Computed properties of Hf4Ir4Co4ZnIn3 (P-43m)

Hf4Ir4Co4ZnIn3 was derived from HfIrCoIn (F-43m) by replacing 25% of the In by Zn in an ordered pattern.

How was it computed?
Structure relaxed by PBEsol in the program VASP. Also run on that structure: r2SCAN (VASP). Relaxed separately: the machine-learned potential PET-OMat-S.

Computing times, on virtual CPUs of a shared Intel Xeon server
Method | k-points | One run
PBEsol (VASP) | 5×5×5 | not given
r2SCAN (VASP) | 5×5×5 | not given
PET-OMat-S | n/a | under 1 s on 1 CPU
PBEsol+DMFT (w2dynamics) | 6×6×6 | 9.3 min on 8 CPUs
One run is the wall time to compute the 16-atom cell from scratch, at fixed geometry with those k-points, plus any analysis of its bands, orbitals and charges, which differs between methods. DMFT's k-points and times are for primitive cells, which can have fewer atoms, and one run covers its bands and all the iterations of its loop.

Bulk Hf4Ir4Co4ZnIn3 was computed with parallel spins. At its relaxed geometry under PBEsol, the lower of two antiparallel starts ends within 15 meV per magnetic atom, so the true order is left open.

What does the calculation predict?
Formation energy (eV/atom): PBEsol gives −0.495, PET-OMat-S gives −0.489
Spin moment per atom (μB): PBEsol gives 0.20, r2SCAN gives 0.20
Volume per atom (Å³): PBEsol gives 15.44, PET-OMat-S gives 16.04
Bulk modulus (GPa): PET-OMat-S gives 171

It has no band gap in PBEsol, and the states at the Fermi level are mainly Co d and Ir d. Dynamical mean-field theory (PBEsol+DMFT in w2dynamics; U = 7.3 eV and J = 0.88 eV on Co d) describes the paramagnet at 600 K. Such results depend on U and J. The paramagnet is a metal whose quasiparticles are damped, so its mass enhancement is rough. It has a mass enhancement of 2.0 and no large unscreened d moment.

What is known of its stability?
At 0 K, PET-OMat-S finds no imaginary vibration at the zone centre. Its PBEsol energy of mixing from HfIrCoIn and HfIrCoZn in the F-43m structure is +7 meV/atom.

Where are the atoms?
data_Hf4Ir4Co4ZnIn3
_symmetry_space_group_name_H-M 'P-43m'
_symmetry_Int_Tables_number 215
_cell_length_a 6.274
_cell_length_b 6.274
_cell_length_c 6.274
_cell_angle_alpha 90
_cell_angle_beta 90
_cell_angle_gamma 90
loop_
_atom_site_label
_atom_site_fract_x
_atom_site_fract_y
_atom_site_fract_z
Co1 0.2553 0.2553 0.2553
Zn1 0.5 0.5 0.5
In1 0 0 0.5
Hf1 0 0 0
Hf2 0 0.5 0.5
Ir1 0.2543 0.2543 0.7457